Relaxed structures: PbSe

In PbSe, every Pb atom was replaced by Ca, Sn or Ba. Each began in the structure of PbSe, and the atoms and the lattice relaxed within its symmetry.

CaSe (Fm-3m), relaxed in LDA (Quantum ESPRESSO):
{"group": "Fm-3m", "cell": {"a": 5.791}, "sites": [["Ca", "4a", 0, 0, 0], ["Se", "4b", 0, 0, 0.5]]}

BaSe (Fm-3m), relaxed in PBEsol (VASP):
{"group": "Fm-3m", "cell": {"a": 6.55}, "sites": [["Ba", "4a", 0, 0, 0], ["Se", "4b", 0, 0, 0.5]]}

BaSe (Fm-3m), relaxed in LDA (Quantum ESPRESSO):
{"group": "Fm-3m", "cell": {"a": 6.493}, "sites": [["Ba", "4a", 0, 0, 0], ["Se", "4b", 0, 0, 0.5]]}

BaSe (Fm-3m), held on the lattice of PbSe, relaxed in PBEsol (VASP):
{"group": "Fm-3m", "cell": {"a": 6.102}, "sites": [["Ba", "4a", 0, 0, 0], ["Se", "4b", 0, 0, 0.5]]}

BaSe (Fm-3m), held on the lattice of PbSe, relaxed in LDA (Quantum ESPRESSO):
{"group": "Fm-3m", "cell": {"a": 6.035}, "sites": [["Ba", "4a", 0, 0, 0], ["Se", "4b", 0, 0, 0.5]]}
